Relaxed structures: Mo2SSe3

Biaxial strain was applied to Mo2SSe3 in the (0001) plane. Positive strain is tensile. Indices refer to the conventional cell of the ordered crystal (P-6m2). The atoms and the rest of the lattice relaxed, so that the only stress is the imposed one.

Mo2SSe3 (P-6m2), -1.5% biaxial strain in the (0001) plane, relaxed in PBE+D3(BJ) (VASP):
{"group": "P-6m2", "cell": {"a": 3.196, "c": 25.28}, "sites": [["Mo", "1a", 0, 0, 0], ["Mo", "1b", 0, 0, 0.5], ["Mo", "2i", "2/3", "1/3", 0.255], ["S", "2g", 0, 0, 0.3158], ["Se", "2g", 0, 0, 0.1871], ["Se", "2i", "2/3", "1/3", 0.0675], ["Se", "2i", "2/3", "1/3", 0.4325]]}

Mo2SSe3 (P-6m2), -0.75% biaxial strain in the (0001) plane, relaxed in PBE+D3(BJ) (VASP):
{"group": "P-6m2", "cell": {"a": 3.22, "c": 25.205}, "sites": [["Mo", "1a", 0, 0, 0], ["Mo", "1b", 0, 0, 0.5], ["Mo", "2i", "2/3", "1/3", 0.255], ["S", "2g", 0, 0, 0.3156], ["Se", "2g", 0, 0, 0.1872], ["Se", "2i", "2/3", "1/3", 0.0673], ["Se", "2i", "2/3", "1/3", 0.4327]]}

Mo2SSe3 (P-6m2), +0.75% biaxial strain in the (0001) plane, relaxed in PBE+D3(BJ) (VASP):
{"group": "P-6m2", "cell": {"a": 3.269, "c": 25.059}, "sites": [["Mo", "1a", 0, 0, 0], ["Mo", "1b", 0, 0, 0.5], ["Mo", "2i", "2/3", "1/3", 0.2549], ["S", "2g", 0, 0, 0.3153], ["Se", "2g", 0, 0, 0.1874], ["Se", "2i", "2/3", "1/3", 0.067], ["Se", "2i", "2/3", "1/3", 0.433]]}

Mo2SSe3 (P-6m2), +1.5% biaxial strain in the (0001) plane, relaxed in PBE+D3(BJ) (VASP):
{"group": "P-6m2", "cell": {"a": 3.293, "c": 24.987}, "sites": [["Mo", "1a", 0, 0, 0], ["Mo", "1b", 0, 0, 0.5], ["Mo", "2i", "2/3", "1/3", 0.2549], ["S", "2g", 0, 0, 0.3151], ["Se", "2g", 0, 0, 0.1875], ["Se", "2i", "2/3", "1/3", 0.0668], ["Se", "2i", "2/3", "1/3", 0.4332]]}

Mo2SSe3 (P-6m2), +1.5% biaxial strain in the (0001) plane, other dimensions held, relaxed in PBE+D3(BJ) (VASP):
{"group": "P-6m2", "cell": {"a": 3.293, "c": 25.132}, "sites": [["Mo", "1a", 0, 0, 0], ["Mo", "1b", 0, 0, 0.5], ["Mo", "2i", "2/3", "1/3", 0.2547], ["S", "2g", 0, 0, 0.3147], ["Se", "2g", 0, 0, 0.1878], ["Se", "2i", "2/3", "1/3", 0.0665], ["Se", "2i", "2/3", "1/3", 0.4335]]}
